Relaxed structures: BeS

The amount of Bi in BeS was varied, by putting it in place of one Be atom in cells of 54, 32 and 16 atoms. In each cell the atoms and the lattice relaxed.

BeS (F-43m), relaxed in BEEF-vdW (VASP):
{"group": "F-43m", "cell": {"a": 4.883}, "sites": [["Be", "4a", 0, 0, 0], ["S", "4c", 0.25, 0.25, 0.25]]}

BeS (F-43m), relaxed in AM05 (Quantum ESPRESSO):
{"group": "F-43m", "cell": {"a": 4.852}, "sites": [["Be", "4a", 0, 0, 0], ["S", "4c", 0.25, 0.25, 0.25]]}

BeS (F-43m), relaxed in SCAN (GPAW):
{"group": "F-43m", "cell": {"a": 4.87}, "sites": [["Be", "4a", 0, 0, 0], ["S", "4c", 0.25, 0.25, 0.25]]}

Bi substituting for Be in BeS (F-43m), 3.7% Bi, spin-polarized, relaxed in r2SCAN (VASP):
{"group": "F-43m", "cell": {"a": 14.808}, "sites": [["Be", "16e", 0.1663, 0.1663, 0.3337], ["Be", "16e", 0.1665, 0.1665, 0.6665], ["Be", "24f", 0, 0, 0.3336], ["Be", "48h", 0.0003, 0.1701, 0.8299], ["Bi", "4a", 0, 0, 0], ["S", "4d", 0.25, 0.25, 0.75], ["S", "16e", 0.0833, 0.0833, 0.4167], ["S", "16e", 0.1014, 0.1014, 0.1014], ["S", "24g", 0.0831, 0.25, 0.25], ["S", "48h", 0.0832, 0.0832, 0.7501]]}

Bi substituting for Be in BeS (F-43m), 3.7% Bi, spin-polarized, relaxed in PBEsol (GPAW):
{"group": "F-43m", "cell": {"a": 14.734}, "sites": [["Be", "16e", 0.1664, 0.1664, 0.3336], ["Be", "16e", 0.1665, 0.1665, 0.6665], ["Be", "24f", 0, 0, 0.3338], ["Be", "48h", 0.0009, 0.1701, 0.8299], ["Bi", "4a", 0, 0, 0], ["S", "4d", 0.25, 0.25, 0.75], ["S", "16e", 0.0833, 0.0833, 0.4167], ["S", "16e", 0.1015, 0.1015, 0.1015], ["S", "24g", 0.0831, 0.25, 0.25], ["S", "48h", 0.0832, 0.0832, 0.75]]}

Bi substituting for Be in BeS (F-43m), 3.7% Bi, spin-polarized, relaxed in BEEF-vdW (VASP):
{"group": "F-43m", "cell": {"a": 14.846}, "sites": [["Be", "16e", 0.1663, 0.1663, 0.3337], ["Be", "16e", 0.1665, 0.1665, 0.6665], ["Be", "24f", 0, 0, 0.3336], ["Be", "48h", 0.0003, 0.1701, 0.8299], ["Bi", "4a", 0, 0, 0], ["S", "4d", 0.25, 0.25, 0.75], ["S", "16e", 0.0833, 0.0833, 0.4167], ["S", "16e", 0.1016, 0.1016, 0.1016], ["S", "24g", 0.083, 0.25, 0.25], ["S", "48h", 0.0832, 0.0832, 0.7501]]}

Bi substituting for Be in BeS (F-43m), 6.25% Bi, spin-polarized, relaxed in r2SCAN (VASP):
{"group": "I-43m", "cell": {"a": 9.952}, "sites": [["Be", "6b", 0, 0, 0.5], ["Be", "24g", 0.0024, 0.2573, 0.2573], ["Bi", "2a", 0, 0, 0], ["S", "8c", 0.1538, 0.1538, 0.1538], ["S", "24g", 0.1203, 0.1203, 0.6261]]}

Bi substituting for Be in BeS (F-43m), 6.25% Bi, spin-polarized, relaxed in PBEsol (GPAW):
{"group": "I-43m", "cell": {"a": 9.897}, "sites": [["Be", "6b", 0, 0, 0.5], ["Be", "24g", 0.0011, 0.2572, 0.2572], ["Bi", "2a", 0, 0, 0], ["S", "8c", 0.1538, 0.1538, 0.1538], ["S", "24g", 0.1205, 0.1205, 0.626]]}

Bi substituting for Be in BeS (F-43m), 6.25% Bi, spin-polarized, relaxed in BEEF-vdW (VASP):
{"group": "I-43m", "cell": {"a": 9.979}, "sites": [["Be", "6b", 0, 0, 0.5], ["Be", "24g", 0.0024, 0.2574, 0.2574], ["Bi", "2a", 0, 0, 0], ["S", "8c", 0.1541, 0.1541, 0.1541], ["S", "24g", 0.1203, 0.1203, 0.626]]}

Bi substituting for Be in BeS (F-43m), 12.5% Bi, spin-polarized, relaxed in r2SCAN (VASP):
{"group": "F-43m", "cell": {"a": 10.21}, "sites": [["Be", "4b", 0, 0, 0.5], ["Be", "24g", 0.0002, 0.25, 0.75], ["Bi", "4a", 0, 0, 0], ["S", "16e", 0.1246, 0.1246, 0.6246], ["S", "16e", 0.1454, 0.1454, 0.1454]]}

Bi substituting for Be in BeS (F-43m), 12.5% Bi, spin-polarized, relaxed in PBEsol (GPAW):
{"group": "F-43m", "cell": {"a": 10.14}, "sites": [["Be", "4b", 0, 0, 0.5], ["Be", "24g", 0.0019, 0.25, 0.75], ["Bi", "4a", 0, 0, 0], ["S", "16e", 0.1245, 0.1245, 0.6245], ["S", "16e", 0.1458, 0.1458, 0.1458]]}

Bi substituting for Be in BeS (F-43m), 12.5% Bi, spin-polarized, relaxed in BEEF-vdW (VASP):
{"group": "F-43m", "cell": {"a": 10.247}, "sites": [["Be", "4b", 0, 0, 0.5], ["Be", "24g", 0.0001, 0.25, 0.75], ["Bi", "4a", 0, 0, 0], ["S", "16e", 0.1246, 0.1246, 0.6246], ["S", "16e", 0.1455, 0.1455, 0.1455]]}

Bi substituting for Be in BeS (F-43m), 12.5% Bi, spin-polarized, relaxed in AM05 (Quantum ESPRESSO):
{"group": "F-43m", "cell": {"a": 10.146}, "sites": [["Be", "4b", 0, 0, 0.5], ["Be", "24g", 0.0015, 0.25, 0.75], ["Bi", "4a", 0, 0, 0], ["S", "16e", 0.1245, 0.1245, 0.6245], ["S", "16e", 0.1459, 0.1459, 0.1459]]}

Bi substituting for Be in BeS (F-43m), 12.5% Bi, spin-polarized, relaxed in SCAN (GPAW):
{"group": "F-43m", "cell": {"a": 10.198}, "sites": [["Be", "4b", 0, 0, 0.5], ["Be", "24g", 0.0004, 0.25, 0.75], ["Bi", "4a", 0, 0, 0], ["S", "16e", 0.1246, 0.1246, 0.6246], ["S", "16e", 0.1454, 0.1454, 0.1454]]}
